Relaxed structures: Fe4C

A uniaxial stress strained Fe4C along [110]. Positive strain is tensile. The atoms and the rest of the lattice relaxed, so that the only stress is the imposed one.

Fe4C (Pm-3m), +0.8% uniaxial strain along [110], spin-polarized, relaxed in PBE (Quantum ESPRESSO):
{"group": "Cmmm", "cell": {"a": 5.291, "b": 5.363, "c": 3.758}, "sites": [["C", "2c", 0, 0.5, 0.5], ["Fe", "2a", 0, 0, 0], ["Fe", "2b", 0, 0.5, 0], ["Fe", "4f", 0.25, 0.25, 0.5]]}

Fe4C (Pm-3m), +1.6% uniaxial strain along [110], spin-polarized, relaxed in PBE (Quantum ESPRESSO):
{"group": "Cmmm", "cell": {"a": 5.264, "b": 5.405, "c": 3.753}, "sites": [["C", "2c", 0, 0.5, 0.5], ["Fe", "2a", 0, 0, 0], ["Fe", "2b", 0, 0.5, 0], ["Fe", "4f", 0.25, 0.25, 0.5]]}

Fe4C (Pm-3m), +2.4% uniaxial strain along [110], spin-polarized, relaxed in PBE (Quantum ESPRESSO):
{"group": "Cmmm", "cell": {"a": 5.239, "b": 5.448, "c": 3.749}, "sites": [["C", "2c", 0, 0.5, 0.5], ["Fe", "2a", 0, 0, 0], ["Fe", "2b", 0, 0.5, 0], ["Fe", "4f", 0.25, 0.25, 0.5]]}

Fe4C (Pm-3m), +2.4% uniaxial strain along [110], other dimensions held, spin-polarized, relaxed in PBE (Quantum ESPRESSO):
{"group": "Cmmm", "cell": {"a": 5.32, "b": 5.448, "c": 3.762}, "sites": [["C", "2c", 0, 0.5, 0.5], ["Fe", "2a", 0, 0, 0], ["Fe", "2b", 0, 0.5, 0], ["Fe", "4f", 0.25, 0.25, 0.5]]}
